Crystal record: Zn2ScInAl2O8 (C2/m)

Zn2ScInAl2O8 was derived from ZnGaAlO4 (Imma; itself made from ZnAl2O4 by substitution) by replacing Ga by Sc, then replacing 50% of the Sc by In in an ordered pattern.

How was it computed?
The geometry is from r2SCAN (our DFT code, 500 eV cutoff) under symmetry constraints. Single-point runs followed with the hybrid HSE06 (our DFT code). Values from PBEsol (our DFT code) follow a separate relaxation.

Computing times, on virtual CPUs of a shared Intel Xeon (Granite Rapids) server
Method | k-points | One run
r2SCAN (our DFT code) | 6×6×6 | 3.7 min on 1 CPU
r2SCAN (VASP) | 6×6×6 | not given
PBEsol (our DFT code) | 6×6×6 | 93 s on 1 CPU
r2SCAN+rVV10 (our DFT code) | 6×6×6 | 79 s on 1 CPU
HSE06 (our DFT code) | 3×3×3 | 5.2 min on 1 CPU
One run is the wall time to compute the 14-atom cell from scratch, at fixed geometry with those k-points, plus any analysis of its bands, orbitals and charges, which differs between methods.

What does the calculation predict?
Property | Method and value
Band gap (eV) | r2SCAN gives 3.38, HSE06 gives 4.45, PBEsol gives 2.72
Formation energy (eV/atom) | r2SCAN gives −2.618, PBEsol gives −2.423
Volume per atom (Å³) | r2SCAN gives 10.85, PBEsol gives 10.83
Mean static permittivity | PBEsol gives 12.2
Bulk modulus (GPa) | PBEsol gives 171
Harmonic-mean electron mass (m_e) | r2SCAN gives 0.327, PBEsol gives 0.301

In r2SCAN the gap is indirect; the valence edge is mainly O p; the conduction edge is mainly Zn s and O s.

What is known of its stability?
At 0 K, PBEsol finds no imaginary vibration at the zone centre. Its r2SCAN energy of mixing from ZnScAlO4 and ZnInAlO4 in the Imma structure is +6 meV/atom.

Where are the atoms?
The crystal is monoclinic, C2/m (No. 12), with a = 10.395 Å, b = 5.884 Å, c = 6.074 Å, β = 125.2°. Its sites are O 4i (0.2507, 0, 0.287), 8j (0.0255, 0.244, 0.281), 4i (0.2466, 0, 0.715); Al 4f (1/4, 1/4, 1/2); Zn 4i (0.3772, 0, 0.127); In 2a (0, 0, 0); Sc 2c (0, 0, 1/2). Sc has 6 O at 2.08 to 2.10 Å; Al has 6 O at 1.91 to 1.98 Å; Zn has 4 O at 1.96 to 2.05 Å.